Relaxed structures: BaMg5Ni2

In BaMg5Ni2, a fraction x of the Ba atoms was replaced by Sr. Every composition used one cell of 16 atoms with 2 of these sites, and the atoms and the lattice relaxed.

BaMg5Ni2 (C2/m), relaxed in r2SCAN (VASP):
{"group": "C2/m", "cell": {"a": 9.143, "b": 10.406, "c": 4.271, "beta": 117.73}, "sites": [["Ba", "2a", 0, 0, 0], ["Mg", "2d", 0, 0.5, 0.5], ["Mg", "8j", 0.1822, 0.3308, 0.1825], ["Ni", "4h", 0, 0.2563, 0.5]]}

BaMg5Ni2 (C2/m), relaxed in PBEsol (VASP):
{"group": "C2/m", "cell": {"a": 9.106, "b": 10.262, "c": 4.242, "beta": 117.65}, "sites": [["Ba", "2a", 0, 0, 0], ["Mg", "2d", 0, 0.5, 0.5], ["Mg", "8j", 0.1832, 0.3322, 0.1835], ["Ni", "4h", 0, 0.2528, 0.5]]}

BaSrMg10Ni4 (C2/m), relaxed in PBEsol (VASP) (doubtful: two programs disagree under PBEsol):
{"group": "C2/m", "cell": {"a": 9.072, "b": 10.176, "c": 8.456, "beta": 117.69}, "sites": [["Ba", "2c", 0, 0, 0.5], ["Mg", "4i", 0.0002, 0.5, 0.7516], ["Mg", "8j", 0.1839, 0.3317, 0.0911], ["Mg", "8j", 0.1841, 0.3338, 0.5933], ["Ni", "8j", 0.0014, 0.2511, 0.2503], ["Sr", "2a", 0, 0, 0]]}

SrMg5Ni2 (C2/m), relaxed in r2SCAN (VASP) (doubtful: two programs disagree under PBEsol):
{"group": "C2/m", "cell": {"a": 9.034, "b": 10.207, "c": 4.232, "beta": 117.76}, "sites": [["Mg", "2d", 0, 0.5, 0.5], ["Mg", "8j", 0.1846, 0.3326, 0.1848], ["Ni", "4h", 0, 0.2522, 0.5], ["Sr", "2a", 0, 0, 0]]}

SrMg5Ni2 (C2/m), relaxed in PBEsol (VASP) (doubtful: two programs disagree under PBEsol):
{"group": "C2/m", "cell": {"a": 9.021, "b": 10.124, "c": 4.205, "beta": 117.64}, "sites": [["Mg", "2d", 0, 0.5, 0.5], ["Mg", "8j", 0.185, 0.3333, 0.1853], ["Ni", "4h", 0, 0.2501, 0.5], ["Sr", "2a", 0, 0, 0]]}
